Computed properties of Sc2TeSe3 (P1)

Sc2TeSe3 was derived from ScSe2 (C2/m) by replacing 25% of the Se by Te in an ordered pattern.

We optimised the atoms and lattice with plane-wave r2SCAN. For comparison we relaxed it with the hybrid HSE06, PBEsol and the machine-learned potential PET-OMat-S.

Computing times, on virtual CPUs of a shared AMD EPYC server
Method | k-points | One run
r2SCAN | 5×5×4 | 2.5 min on 2 CPUs
PBEsol | 5×5×4 | 2.7 min on 1 CPU
HSE06 | 5×5×4 | 2.8 min on 8 CPUs
PET-OMat-S | n/a | under 1 s on 1 CPU
One run is the wall time to compute the 12-atom cell from scratch, at fixed geometry with those k-points, plus any analysis of its bands, orbitals and charges, which differs between methods.

Spin-orbit coupling is left out of the properties listed below, though the crystal holds Te.

The crystal is triclinic (P1). Its primitive cell in extended XYZ format, in Å:
12
Lattice="-0.9793 3.9775 5.427 0.9318 3.9269 -5.398 -7.3477 -1.9328 -0.0017" pbc="T T T"
Sc -4.022 1.972 -4.106
Sc -4.949 1.977 1.094
Sc -2.432 4.003 -1.109
Sc -3.39 3.986 4.303
Se -4.266 1.997 -1.466
Se -2.124 3.951 -3.882
Se -3.107 3.971 1.531
Se -0.542 5.971 -1.111
Se -6.842 0.019 1.193
Se -6.909 3.936 1.057
Te -5.493 2.021 3.897
Te -0.294 2.026 -1.238

At 0 K, r2SCAN finds no imaginary vibration at the zone centre. Its r2SCAN energy of mixing from ScSe2 and ScTe2 in the C2/m structure is +16 meV/atom.

Band gap (eV): r2SCAN gives 0.27, HSE06 gives 0.73, PBEsol gives 0.00
Formation energy (eV/atom): r2SCAN gives −1.475, HSE06 gives −1.469, PBEsol gives −1.269, PET-OMat-S gives −1.262
Volume per atom (Å³): r2SCAN gives 26.23, HSE06 gives 26.19, PBEsol gives 24.68, PET-OMat-S gives 26.50
Bulk modulus (GPa): PET-OMat-S gives 34
Harmonic-mean electron mass (m_e): HSE06 gives 0.439
Harmonic-mean hole mass (m_e): HSE06 gives 0.38